Relaxed structures: ScPb2BiO6

In ScPb2BiO6, every Pb atom was replaced by Ge, Sn or Ba. Each began in the structure of ScPb2BiO6, and the atoms and the lattice relaxed within its symmetry.

ScGe2BiO6 (Amm2), unstable to distortion according to a learned potential, relaxed in PBEsol (VASP):
{"group": "Amm2", "cell": {"a": 8.207, "b": 5.948, "c": 5.901}, "sites": [["Bi", "2a", 0, 0, 0.5265], ["Ge", "4c", 0.3085, 0, 0.8965], ["O", "4c", 0.2622, 0, 0.5818], ["O", "4d", 0, 0.2182, 0.8196], ["O", "4e", 0.5, 0.2074, 0.806], ["Sc", "2b", 0.5, 0, 0.4797]]}

ScSn2BiO6 (Amm2), unstable to distortion according to a learned potential, relaxed in PBEsol (VASP):
{"group": "Amm2", "cell": {"a": 8.23, "b": 5.955, "c": 6.033}, "sites": [["Bi", "2a", 0, 0, 0.5132], ["O", "4c", 0.2573, 0, 0.5699], ["O", "4d", 0, 0.2196, 0.8059], ["O", "4e", 0.5, 0.2177, 0.8061], ["Sc", "2b", 0.5, 0, 0.4924], ["Sn", "4c", 0.2877, 0, 0.9223]]}

ScBa2BiO6 (P4/mmm), unstable to distortion according to a learned potential, relaxed in r2SCAN (VASP):
{"group": "P4/mmm", "cell": {"a": 4.219, "c": 8.403}, "sites": [["Ba", "2g", 0, 0, 0.2733], ["Bi", "1c", 0.5, 0.5, 0], ["O", "2e", 0, 0.5, 0.5], ["O", "2f", 0, 0.5, 0], ["O", "2h", 0.5, 0.5, 0.2439], ["Sc", "1d", 0.5, 0.5, 0.5]]}

ScBa2BiO6 (P4/mmm), unstable to distortion according to a learned potential, relaxed in PBEsol (VASP):
{"group": "P4/mmm", "cell": {"a": 4.2, "c": 8.357}, "sites": [["Ba", "2g", 0, 0, 0.274], ["Bi", "1c", 0.5, 0.5, 0], ["O", "2e", 0, 0.5, 0.5], ["O", "2f", 0, 0.5, 0], ["O", "2h", 0.5, 0.5, 0.2465], ["Sc", "1d", 0.5, 0.5, 0.5]]}

ScBa2BiO6 (Cmmm), held on the lattice of ScPb2BiO6, relaxed in r2SCAN (VASP):
{"group": "Cmmm", "cell": {"a": 5.922, "b": 5.977, "c": 8.297}, "sites": [["Ba", "4l", 0, 0.5, 0.2733], ["Bi", "2a", 0, 0, 0], ["O", "4e", 0.25, 0.25, 0], ["O", "4f", 0.25, 0.25, 0.5], ["O", "4k", 0, 0, 0.2445], ["Sc", "2d", 0, 0, 0.5]]}

ScBa2BiO6 (Cmmm), held on the lattice of ScPb2BiO6, relaxed in PBEsol (VASP):
{"group": "Cmmm", "cell": {"a": 5.908, "b": 5.959, "c": 8.272}, "sites": [["Ba", "4l", 0, 0.5, 0.2738], ["Bi", "2a", 0, 0, 0], ["O", "4e", 0.25, 0.25, 0], ["O", "4f", 0.25, 0.25, 0.5], ["O", "4k", 0, 0, 0.2469], ["Sc", "2d", 0, 0, 0.5]]}
